Relaxed structures: In3Ga5C6

In In3Ga5C6, a fraction x of the Ga atoms was replaced by Tl. Every composition used one cell of 14 atoms with 5 of these sites, and the atoms and the lattice relaxed.

TlIn3Ga4C6 (Pm), unstable to distortion according to a learned potential, relaxed in PBEsol (VASP):
{"group": "Pm", "cell": {"a": 6.502, "b": 3.494, "c": 9.726, "beta": 105.93}, "sites": [["C", "1a", 0.2288, 0, 0.6731], ["C", "1a", 0.7523, 0, 0.3455], ["C", "1a", 0.9799, 0, 0.0053], ["C", "1b", 0.2965, 0.5, 0.3294], ["C", "1b", 0.4255, 0.5, 0.0003], ["C", "1b", 0.7392, 0.5, 0.6788], ["Ga", "1a", 0.3076, 0, 0.8822], ["Ga", "1b", 0.2109, 0.5, 0.1165], ["Ga", "1b", 0.608, 0.5, 0.3609], ["Ga", "1b", 0.8692, 0.5, 0.8831], ["In", "1a", 0.6883, 0, 0.1018], ["In", "1a", 0.8818, 0, 0.6147], ["In", "1b", 0.4008, 0.5, 0.6395], ["Tl", "1a", 0.1111, 0, 0.3689]]}

Tl3In3Ga2C6 (Pm), unstable to distortion according to a learned potential, relaxed in PBEsol (VASP):
{"group": "Pm", "cell": {"a": 6.712, "b": 3.647, "c": 9.894, "beta": 104.32}, "sites": [["C", "1a", 0.0876, 0, 0.0098], ["C", "1a", 0.2289, 0, 0.6737], ["C", "1a", 0.774, 0, 0.3362], ["C", "1b", 0.2699, 0.5, 0.3212], ["C", "1b", 0.4531, 0.5, 0.9971], ["C", "1b", 0.7224, 0.5, 0.6569], ["Ga", "1a", 0.2803, 0, 0.8802], ["Ga", "1b", 0.2178, 0.5, 0.1114], ["In", "1a", 0.6462, 0, 0.1073], ["In", "1a", 0.8913, 0, 0.6272], ["In", "1b", 0.388, 0.5, 0.6413], ["Tl", "1a", 0.1078, 0, 0.3573], ["Tl", "1b", 0.6078, 0.5, 0.3811], ["Tl", "1b", 0.8247, 0.5, 0.8994]]}

Tl4In3GaC6 (Pm), unstable to distortion according to a learned potential, relaxed in PBEsol (VASP):
{"group": "Pm", "cell": {"a": 6.569, "b": 3.722, "c": 10.22, "beta": 103.41}, "sites": [["C", "1a", 0.0153, 0, 0.0356], ["C", "1a", 0.2188, 0, 0.6532], ["C", "1a", 0.7793, 0, 0.3479], ["C", "1b", 0.2658, 0.5, 0.3201], ["C", "1b", 0.4698, 0.5, 0.0336], ["C", "1b", 0.7211, 0.5, 0.6535], ["Ga", "1b", 0.2079, 0.5, 0.1164], ["In", "1a", 0.7008, 0, 0.1144], ["In", "1a", 0.8733, 0, 0.6081], ["In", "1b", 0.3797, 0.5, 0.6259], ["Tl", "1a", 0.1191, 0, 0.3628], ["Tl", "1a", 0.3059, 0, 0.8841], ["Tl", "1b", 0.607, 0.5, 0.3635], ["Tl", "1b", 0.8361, 0.5, 0.8809]]}

Tl5In3C6 (Pm), relaxed in PBEsol (VASP):
{"group": "Pm", "cell": {"a": 6.556, "b": 3.783, "c": 10.434, "beta": 102.09}, "sites": [["C", "1a", 0.2192, 0, 0.6564], ["C", "1a", 0.7763, 0, 0.3316], ["C", "1a", 0.9938, 0, 0.0068], ["C", "1b", 0.2877, 0.5, 0.3598], ["C", "1b", 0.5133, 0.5, 0.0118], ["C", "1b", 0.7161, 0.5, 0.6499], ["In", "1a", 0.7046, 0, 0.1111], ["In", "1a", 0.8757, 0, 0.6249], ["In", "1b", 0.3719, 0.5, 0.6184], ["Tl", "1a", 0.1196, 0, 0.3746], ["Tl", "1a", 0.2919, 0, 0.8815], ["Tl", "1b", 0.2067, 0.5, 0.1218], ["Tl", "1b", 0.6294, 0.5, 0.3743], ["Tl", "1b", 0.7939, 0.5, 0.8771]]}
